Sr3CaPb12 (Im-3m)

Sr3CaPb12 was modelled from SrPb3 (P4/mmm) by replacing 25% of the Sr by Ca in an ordered pattern.

The geometry is from r2SCAN (VASP, 450 eV cutoff) under symmetry constraints. Values from PBE (Quantum ESPRESSO) and the machine-learned potential PET-OMAD-S follow a separate relaxation.

Computing times, on virtual CPUs of a shared server
Method | k-points | One run
r2SCAN (VASP) | 4×4×4 | not given
PBE (Quantum ESPRESSO) | 4×4×4 | 2.5 min on 6 CPUs
PET-OMAD-S | n/a | under 1 s on 1 CPU
One run is the wall time to compute the 16-atom cell from scratch, at fixed geometry with those k-points, plus any analysis of its bands, orbitals and charges, which differs between methods.

A machine-learned potential finds that this structure, once disturbed, distorts and gains at least 11 meV per atom. The density of states is a broadened average over interpolated bands, and can be 20% or more from the value at the Fermi level itself. In a related crystal, the density of states within 0.4 eV of E_F still moved on a denser k-mesh. The k-mesh alone can make changes of about 3% in the density of states, so its trend here is hardly resolved.

Property | r2SCAN | PBE | PET-OMAD-S
Formation energy (eV/atom) | −0.442 | −0.356 | −0.386
Volume per atom (Å³) | 31.12 | 31.86 | 29.85
Bulk modulus (GPa) | n/a | n/a | 38
Density of states within 0.4 eV of E_F (states/eV per atom) | 0.43 | 0.47 | n/a

It has no band gap in r2SCAN, and the states at the Fermi level are mainly Pb p.

At 0 K, PET-OMAD-S finds no imaginary vibration at the zone centre.

data_Sr3CaPb12
_symmetry_space_group_name_H-M 'Im-3m'
_symmetry_Int_Tables_number 229
_cell_length_a 9.986
_cell_length_b 9.986
_cell_length_c 9.986
_cell_angle_alpha 90
_cell_angle_beta 90
_cell_angle_gamma 90
loop_
_atom_site_label
_atom_site_fract_x
_atom_site_fract_y
_atom_site_fract_z
Ca1 0 0 0
Sr1 0 0 0.5
Pb1 0 0.2468 0.2468